Crystal record: Rh2BiSbS2 (P21)

This crystal was built from RhSbS (P213) by making a 2 + 2 superlattice of Sb and Bi (001) planes.

How was it computed?
The geometry is from HSE06 (VASP, 450 eV cutoff) under symmetry constraints. Values from r2SCAN (VASP) and the machine-learned potential MACE-MPA-0 follow a separate relaxation.

Computing times, on virtual CPUs of a shared Intel Xeon server
Method | k-points | One run
HSE06 (VASP) | 2×2×2 | not given
r2SCAN (VASP) | 4×4×4 | not given
rSCAN (GPAW) | 4×4×4 | 12 min on 8 CPUs
r2SCANh (VASP) | 3×3×3 | not given
MACE-MPA-0 | n/a | under 1 s on 1 CPU
One run is the wall time to compute the 12-atom cell from scratch, at fixed geometry with those k-points, plus any analysis of its bands, orbitals and charges, which differs between methods. Semilocal runs correct the energies, forces and stresses of HSE06 (VASP) for a coarse k-mesh, and a single run's time leaves them out.

Spin-orbit coupling is left out of the properties listed below, though the crystal holds Bi and Sb. The formation energy's elemental references include the S8 molecule. The HSE06 k-mesh is coarse, which can put its gap about 0.1 eV off.

Where are the atoms?
data_Rh2BiSbS2
_symmetry_space_group_name_H-M 'P21'
_symmetry_Int_Tables_number 4
_cell_length_a 6.077
_cell_length_b 6.076
_cell_length_c 6.082
_cell_angle_alpha 90
_cell_angle_beta 90.7
_cell_angle_gamma 90
loop_
_atom_site_label
_atom_site_fract_x
_atom_site_fract_y
_atom_site_fract_z
S1 0.8817 0.1304 0.1283
S2 0.3832 0.8658 0.3629
Rh1 0.5216 0.2344 0.2596
Rh2 0.011 0.7671 0.2266
Bi1 0.1275 0.3751 0.3757
Sb1 0.6205 0.6273 0.1272

What does the calculation predict?
Property | Method and value
Band gap (eV) | HSE06 gives 1.14, r2SCAN gives 0.70
Formation energy (eV/atom) | HSE06 gives −0.689, r2SCAN gives −0.584, MACE-MPA-0 gives −0.493
Volume per atom (Å³) | HSE06 gives 18.71, r2SCAN gives 19.17, MACE-MPA-0 gives 19.42
Bulk modulus (GPa) | MACE-MPA-0 gives 116
Harmonic-mean electron mass (m_e) | r2SCAN gives 0.354
Harmonic-mean hole mass (m_e) | r2SCAN gives 0.38

In HSE06 the gap is indirect.

What is known of its stability?
At 0 K, MACE-MPA-0 finds no imaginary vibration at the zone centre.